Relaxed structures: MgCd5Te6

One point defect at a time was put into MgCd5Te6: Mg-on-Cd antisite (site 1 of 3); Cd vacancy (site 2 of 3); Cd interstitial. The perfect cell has 24 atoms. Its lattice was held, and the atoms relaxed.

MgCd5Te6 (P-4m2), relaxed in BEEF-vdW (VASP):
{"group": "P-4m2", "cell": {"a": 4.715, "c": 19.897}, "sites": [["Cd", "1c", 0.5, 0.5, 0.5], ["Cd", "2e", 0, 0, 0.3317], ["Cd", "2f", 0.5, 0.5, 0.1636], ["Mg", "1a", 0, 0, 0], ["Te", "2g", 0, 0.5, 0.2477], ["Te", "2g", 0, 0.5, 0.5841], ["Te", "2g", 0, 0.5, 0.921]]}

MgCd5Te6 (P-4m2), relaxed in r2SCAN+D3(BJ) (our DFT code):
{"group": "P-4m2", "cell": {"a": 4.607, "c": 19.438}, "sites": [["Cd", "1c", 0.5, 0.5, 0.5], ["Cd", "2e", 0, 0, 0.3323], ["Cd", "2f", 0.5, 0.5, 0.1646], ["Mg", "1a", 0, 0, 0], ["Te", "2g", 0, 0.5, 0.2485], ["Te", "2g", 0, 0.5, 0.5839], ["Te", "2g", 0, 0.5, 0.9197]]}

MgCd5Te6 (P-4m2), relaxed in LDA (CP2K):
{"group": "P-4m2", "cell": {"a": 4.568, "c": 19.258}, "sites": [["Cd", "1c", 0.5, 0.5, 0.5], ["Cd", "2e", 0, 0, 0.333], ["Cd", "2f", 0.5, 0.5, 0.1661], ["Mg", "1a", 0, 0, 0], ["Te", "2g", 0, 0.5, 0.2495], ["Te", "2g", 0, 0.5, 0.5835], ["Te", "2g", 0, 0.5, 0.9179]]}

A neutral Mg-on-Cd antisite (site 1 of 3) in MgCd5Te6 (P-4m2), 24-atom cell, relaxed in r2SCAN (our DFT code):
24
Lattice="4.6327 4.6327 0 -4.6327 4.6327 0 0 -4.6327 19.5712" pbc="T T T"
Mg 0 0 0.017
Mg 0 4.633 0.017
Te -2.316 4.604 1.602
Te 2.316 4.662 1.602
Mg -2.316 2.316 3.227
Cd 2.316 2.316 3.223
Te -0.024 2.316 4.839
Te 0.024 6.949 4.839
Cd 0 0 6.488
Cd 0 4.633 6.488
Te -2.316 4.635 8.132
Te 2.316 4.63 8.132
Cd -2.316 2.316 9.774
Cd 2.316 2.316 9.78
Te 0.002 -2.316 11.422
Te -0.002 2.316 11.422
Cd 0 0 13.067
Cd 0 4.633 13.067
Te -2.316 -0.003 14.711
Te 2.316 0.003 14.711
Cd -2.316 2.316 16.35
Cd 2.316 2.316 16.361
Te 0.004 -2.316 18.008
Te -0.004 2.316 18.008

A neutral Mg-on-Cd antisite (site 1 of 3) in MgCd5Te6 (P-4m2), 24-atom cell, relaxed in PBEsol (our DFT code):
24
Lattice="4.5931 4.5931 0 -4.5931 4.5931 0 0 -4.5931 19.3587" pbc="T T T"
Mg 0 0 0.008
Mg 0 4.593 0.008
Te -2.297 4.575 1.595
Te 2.297 4.611 1.595
Mg -2.297 2.297 3.208
Cd 2.297 2.297 3.203
Te -0.012 2.297 4.81
Te 0.012 6.89 4.81
Cd 0 0 6.433
Cd 0 4.593 6.433
Te -2.297 4.594 8.054
Te 2.297 4.593 8.054
Cd -2.297 2.297 9.673
Cd 2.297 2.297 9.676
Te 0.001 -2.297 11.296
Te -0.001 2.297 11.296
Cd 0 0 12.917
Cd 0 4.593 12.917
Te -2.297 -0.001 14.537
Te 2.297 0.001 14.537
Cd -2.297 2.297 16.156
Cd 2.297 2.297 16.16
Te 0.001 -2.297 17.785
Te -0.001 2.297 17.785

A neutral Mg-on-Cd antisite (site 1 of 3) in MgCd5Te6 (P-4m2), 24-atom cell, relaxed in BEEF-vdW (VASP):
24
Lattice="4.7147 4.7147 0 -4.7147 4.7147 0 0 -4.7147 19.897" pbc="T T T"
Mg 0 0 0.025
Mg 0 4.715 0.025
Te -2.357 4.673 1.612
Te 2.357 4.756 1.612
Mg -2.357 2.357 3.256
Cd 2.357 2.357 3.256
Te -0.039 2.357 4.889
Te 0.039 7.072 4.889
Cd 0 0 6.574
Cd 0 4.715 6.574
Te -2.357 4.721 8.254
Te 2.357 4.708 8.254
Cd -2.357 2.357 9.925
Cd 2.357 2.357 9.944
Te 0.005 -2.357 11.616
Te -0.005 2.357 11.616
Cd 0 0 13.297
Cd 0 4.715 13.297
Te -2.357 -0.004 14.976
Te 2.357 0.004 14.976
Cd -2.357 2.357 16.647
Cd 2.357 2.357 16.664
Te 0.006 -2.357 18.344
Te -0.006 2.357 18.344

A neutral Mg-on-Cd antisite (site 1 of 3) in MgCd5Te6 (P-4m2), 24-atom cell, relaxed in r2SCAN+D3(BJ) (our DFT code):
24
Lattice="4.6068 4.6068 0 -4.6068 4.6068 0 0 -4.6068 19.4383" pbc="T T T"
Mg 0 0 0.017
Mg 0 4.607 0.017
Te -2.303 4.578 1.589
Te 2.303 4.636 1.589
Mg -2.303 2.303 3.202
Cd 2.303 2.303 3.201
Te -0.026 2.303 4.804
Te 0.026 6.91 4.804
Cd 0 0 6.442
Cd 0 4.607 6.442
Te -2.303 4.611 8.076
Te 2.303 4.603 8.076
Cd -2.303 2.303 9.705
Cd 2.303 2.303 9.716
Te 0.003 -2.303 11.344
Te -0.003 2.303 11.344
Cd 0 0 12.978
Cd 0 4.607 12.978
Te -2.303 -0.002 14.612
Te 2.303 0.002 14.612
Cd -2.303 2.303 16.242
Cd 2.303 2.303 16.251
Te 0.003 -2.303 17.889
Te -0.003 2.303 17.889

A neutral Mg-on-Cd antisite (site 1 of 3) in MgCd5Te6 (P-4m2), 24-atom cell, relaxed in LDA (CP2K):
24
Lattice="4.568 4.568 0 -4.568 4.568 0 0 -4.568 19.2581" pbc="T T T"
Mg 0 0 0.002
Mg 0 4.568 0.002
Te -2.284 4.541 1.592
Te 2.284 4.595 1.592
Mg -2.284 2.284 3.228
Cd 2.284 2.284 3.178
Te 0.003 2.284 4.799
Te -0.003 6.852 4.799
Cd 0 0 6.411
Cd 0 4.568 6.411
Te -2.284 4.566 8.018
Te 2.284 4.57 8.018
Cd -2.284 2.284 9.628
Cd 2.284 2.284 9.625
Te -0.001 -2.284 11.235
Te 0.001 2.284 11.235
Cd 0 0 12.844
Cd 0 4.568 12.844
Te -2.284 -0.002 14.452
Te 2.284 0.002 14.452
Cd -2.284 2.284 16.056
Cd 2.284 2.284 16.063
Te 0.002 -2.284 17.678
Te -0.002 2.284 17.678

A neutral Cd vacancy (site 2 of 3) in MgCd5Te6 (P-4m2), 24-atom cell, spin-polarized, relaxed in r2SCAN (our DFT code):
23
Lattice="4.6327 4.6327 0 -4.6327 4.6327 0 0 -4.6327 19.5712" pbc="T T T"
Mg 0 0 0.086
Mg 0 4.633 0.068
Te -2.306 4.633 1.689
Te 2.306 4.633 1.689
Cd -2.316 2.316 3.411
Cd 2.316 2.316 3.411
Te 0 2.195 5.051
Te 0 7.071 5.051
Cd 0 4.633 6.55
Te -2.466 4.633 7.963
Te 2.466 4.633 7.963
Cd -2.316 2.316 9.596
Cd 2.316 2.316 9.596
Te 0 -2.332 11.31
Te 0 2.332 11.31
Cd 0 0 12.964
Cd 0 4.633 13.003
Te -2.308 0 14.664
Te 2.308 0 14.664
Cd -2.316 2.316 16.344
Cd 2.316 2.316 16.344
Te 0 -2.321 18.022
Te 0 2.321 18.022

A neutral Cd vacancy (site 2 of 3) in MgCd5Te6 (P-4m2), 24-atom cell, spin-polarized, relaxed in PBEsol (our DFT code):
23
Lattice="4.5931 4.5931 0 -4.5931 4.5931 0 0 -4.5931 19.3587" pbc="T T T"
Mg 0 0 0.123
Mg 0 4.593 0.086
Te -2.279 4.593 1.741
Te 2.279 4.593 1.741
Cd -2.297 2.297 3.444
Cd 2.297 2.297 3.444
Te 0 2.108 5.086
Te 0 7.079 5.086
Cd 0 4.593 6.453
Te -2.491 4.593 7.814
Te 2.491 4.593 7.814
Cd -2.297 2.297 9.443
Cd 2.297 2.297 9.443
Te 0 -2.318 11.141
Te 0 2.318 11.141
Cd 0 0 12.781
Cd 0 4.593 12.836
Te -2.284 0 14.478
Te 2.284 0 14.478
Cd -2.297 2.297 16.149
Cd 2.297 2.297 16.149
Te 0 -2.306 17.815
Te 0 2.306 17.815

A neutral Cd vacancy (site 2 of 3) in MgCd5Te6 (P-4m2), 24-atom cell, spin-polarized, relaxed in BEEF-vdW (VASP):
23
Lattice="4.7147 4.7147 0 -4.7147 4.7147 0 0 -4.7147 19.897" pbc="T T T"
Mg 0 0 0.095
Mg 0 4.715 0.073
Te -2.344 4.715 1.695
Te 2.344 4.715 1.695
Cd -2.357 2.357 3.458
Cd 2.357 2.357 3.458
Te 0 2.209 5.138
Te 0 7.22 5.138
Cd 0 4.715 6.648
Te -2.531 4.715 8.069
Te 2.531 4.715 8.069
Cd -2.357 2.357 9.742
Cd 2.357 2.357 9.742
Te 0 -2.377 11.495
Te 0 2.377 11.495
Cd 0 0 13.18
Cd 0 4.715 13.229
Te -2.347 0 14.922
Te 2.347 0 14.922
Cd -2.357 2.357 16.638
Cd 2.357 2.357 16.638
Te 0 -2.363 18.355
Te 0 2.363 18.355

A neutral Cd vacancy (site 2 of 3) in MgCd5Te6 (P-4m2), 24-atom cell, spin-polarized, relaxed in r2SCAN+D3(BJ) (our DFT code):
23
Lattice="4.6068 4.6068 0 -4.6068 4.6068 0 0 -4.6068 19.4383" pbc="T T T"
Mg 0 0 0.11
Mg 0 4.607 0.079
Te -2.288 4.607 1.704
Te 2.288 4.607 1.704
Cd -2.303 2.303 3.422
Cd 2.303 2.303 3.422
Te 0 2.137 5.064
Te 0 7.076 5.064
Cd 0 4.607 6.49
Te -2.487 4.607 7.864
Te 2.487 4.607 7.864
Cd -2.303 2.303 9.497
Cd 2.303 2.303 9.497
Te 0 -2.325 11.206
Te 0 2.325 11.206
Cd 0 0 12.852
Cd 0 4.607 12.906
Te -2.291 0 14.556
Te 2.291 0 14.556
Cd -2.303 2.303 16.234
Cd 2.303 2.303 16.234
Te 0 -2.311 17.91
Te 0 2.311 17.91

A neutral Cd vacancy (site 2 of 3) in MgCd5Te6 (P-4m2), 24-atom cell, spin-polarized, relaxed in LDA (CP2K):
23
Lattice="4.568 4.568 0 -4.568 4.568 0 0 -4.568 19.2581" pbc="T T T"
Mg 0 0 0.136
Mg 0 4.568 0.078
Te -2.26 4.568 1.747
Te 2.26 4.568 1.747
Cd -2.284 2.284 3.441
Cd 2.284 2.284 3.441
Te 0 2.081 5.077
Te 0 7.056 5.077
Cd 0 4.568 6.425
Te -2.494 4.568 7.765
Te 2.494 4.568 7.765
Cd -2.284 2.284 9.392
Cd 2.284 2.284 9.392
Te 0 -2.309 11.078
Te 0 2.309 11.078
Cd 0 0 12.703
Cd 0 4.568 12.768
Te -2.269 0 14.395
Te 2.269 0 14.395
Cd -2.284 2.284 16.053
Cd 2.284 2.284 16.053
Te 0 -2.298 17.713
Te 0 2.298 17.713

A neutral Cd interstitial in MgCd5Te6 (P-4m2), 24-atom cell, relaxed in r2SCAN (our DFT code):
25
Lattice="4.6327 4.6327 0 -4.6327 4.6327 0 0 -4.6327 19.5712" pbc="T T T"
Mg -0.105 4.633 0.147
Mg 4.552 4.633 0.147
Te 2.224 4.633 1.694
Te -2.409 4.633 1.834
Cd -2.409 2.283 3.39
Cd 2.224 2.35 3.39
Te -0.093 2.316 5
Te -0.093 6.949 5
Cd -0.07 0 6.603
Cd -0.115 4.633 6.603
Te -2.409 4.633 8.237
Te 2.224 4.633 8.19
Cd -2.409 2.297 9.817
Cd 2.224 2.336 9.817
Te -0.093 -2.316 11.428
Te -0.093 2.316 11.428
Cd -0.082 0 13.032
Cd -0.103 4.633 13.032
Te -2.409 0 14.62
Te 2.224 0 14.685
Cd 2.224 2.282 16.319
Cd -2.409 2.351 16.319
Te -0.093 -2.316 18.047
Cd -2.409 0 18.028
Te -0.093 2.316 18.047

A neutral Cd interstitial in MgCd5Te6 (P-4m2), 24-atom cell, relaxed in PBEsol (our DFT code):
25
Lattice="4.5931 4.5931 0 -4.5931 4.5931 0 0 -4.5931 19.3587" pbc="T T T"
Mg -0.079 4.593 0.153
Mg 4.489 4.593 0.153
Te 2.205 4.593 1.718
Te -2.388 4.593 1.804
Cd -2.388 2.279 3.368
Cd 2.205 2.315 3.368
Te -0.092 2.297 4.953
Te -0.092 6.89 4.953
Cd -0.074 0 6.539
Cd -0.11 4.593 6.539
Te -2.388 4.593 8.147
Te 2.205 4.593 8.108
Cd -2.388 2.28 9.711
Cd 2.205 2.313 9.711
Te -0.092 -2.297 11.303
Te -0.092 2.297 11.303
Cd -0.081 0 12.884
Cd -0.103 4.593 12.884
Te -2.388 0 14.456
Te 2.205 0 14.514
Cd -2.388 2.329 16.121
Cd 2.205 2.264 16.121
Te -0.092 -2.297 17.832
Cd -2.388 0 17.83
Te -0.092 2.297 17.832

A neutral Cd interstitial in MgCd5Te6 (P-4m2), 24-atom cell, relaxed in BEEF-vdW (VASP):
25
Lattice="4.7147 4.7147 0 -4.7147 4.7147 0 0 -4.7147 19.897" pbc="T T T"
Mg -0.092 4.715 0.167
Mg 4.618 4.715 0.167
Te 2.263 4.715 1.708
Te -2.452 4.715 1.837
Cd -2.452 2.327 3.433
Cd 2.263 2.387 3.433
Te -0.094 2.357 5.067
Te -0.094 7.072 5.067
Cd -0.074 0 6.703
Cd -0.115 4.715 6.703
Te 2.263 4.715 8.321
Te -2.452 4.715 8.361
Cd -2.452 2.34 9.975
Cd 2.263 2.374 9.975
Te -0.094 -2.357 11.616
Te -0.094 2.357 11.616
Cd -0.1 0 13.247
Cd -0.089 4.715 13.247
Te -2.452 0 14.885
Te 2.263 0 14.923
Cd 2.263 2.3 16.6
Cd -2.452 2.415 16.6
Cd -2.452 0 18.339
Te -0.094 -2.357 18.386
Te -0.094 2.357 18.386

A neutral Cd interstitial in MgCd5Te6 (P-4m2), 24-atom cell, relaxed in r2SCAN+D3(BJ) (our DFT code):
25
Lattice="4.6068 4.6068 0 -4.6068 4.6068 0 0 -4.6068 19.4383" pbc="T T T"
Mg -0.107 4.607 0.149
Mg 4.529 4.607 0.149
Te 2.211 4.607 1.674
Te -2.396 4.607 1.826
Cd -2.396 2.264 3.365
Cd 2.211 2.343 3.365
Te -0.092 2.303 4.964
Te -0.092 6.91 4.964
Cd -0.065 0 6.557
Cd -0.119 4.607 6.557
Te 2.211 4.607 8.129
Te -2.396 4.607 8.186
Cd -2.396 2.28 9.75
Cd 2.211 2.327 9.75
Te -0.092 -2.303 11.351
Te -0.092 2.303 11.351
Cd -0.084 0 12.944
Cd -0.1 4.607 12.944
Te -2.396 0 14.525
Te 2.211 0 14.581
Cd -2.396 2.344 16.209
Cd 2.211 2.263 16.209
Te -0.092 -2.303 17.927
Cd -2.396 0 17.905
Te -0.092 2.303 17.927

A neutral Cd interstitial in MgCd5Te6 (P-4m2), 24-atom cell, relaxed in LDA (CP2K):
25
Lattice="4.568 4.568 0 -4.568 4.568 0 0 -4.568 19.2581" pbc="T T T"
Mg -0.062 4.568 0.148
Mg 4.447 4.568 0.148
Te 2.193 4.568 1.728
Te -2.375 4.568 1.797
Cd -2.375 2.274 3.361
Cd 2.193 2.294 3.361
Te -0.091 2.284 4.936
Te -0.091 6.852 4.936
Cd -0.072 0 6.512
Cd -0.111 4.568 6.512
Te -2.375 4.568 8.112
Te 2.193 4.568 8.067
Cd -2.375 2.264 9.663
Cd 2.193 2.304 9.663
Te -0.091 -2.284 11.242
Te -0.091 2.284 11.242
Cd -0.066 0 12.814
Cd -0.117 4.568 12.814
Te -2.375 0 14.352
Te 2.193 0 14.447
Cd -2.375 2.298 16.027
Cd 2.193 2.27 16.027
Te -0.091 -2.284 17.725
Cd -2.375 0 17.735
Te -0.091 2.284 17.725
